Relaxed structures: TaTe2

Sheets with different numbers of (0001) layers were taken from layered TaTe2, stacked as in the bulk. Each sheet stands free in vacuum, and its atoms and in-plane lattice relaxed.

A sheet of TaTe2 (R-3m), 1 layer, relaxed in PBE+D3(BJ) (VASP):
3
Lattice="3.6255 0 0 -1.8127 3.1398 0 0 0 16.6996" pbc="T T F"
Te 1.813 1.047 6.498
Ta 0 0 8.35
Te 0 2.093 10.201

A sheet of TaTe2 (R-3m), 2 layers, relaxed in PBE+D3(BJ) (VASP):
6
Lattice="3.6189 0 0 -1.8095 3.1341 0 0 0 23.5523" pbc="T T F"
Te 1.809 1.045 6.491
Ta 0 0 8.351
Te 0 2.089 10.194
Te 0 0 13.358
Ta 0 2.089 15.201
Te 1.809 1.045 17.061

A sheet of TaTe2 (R-3m), 3 layers, relaxed in PBE+D3(BJ) (VASP):
9
Lattice="3.6196 0 0 -1.8098 3.1347 0 0 0 30.405" pbc="T T F"
Te 1.81 1.045 6.501
Ta 0 0 8.36
Te 0 2.09 10.201
Te 0 0 13.354
Ta 0 2.09 15.202
Te 1.81 1.045 17.051
Te 0 2.09 20.204
Ta 1.81 1.045 22.045
Te 0 0 23.904
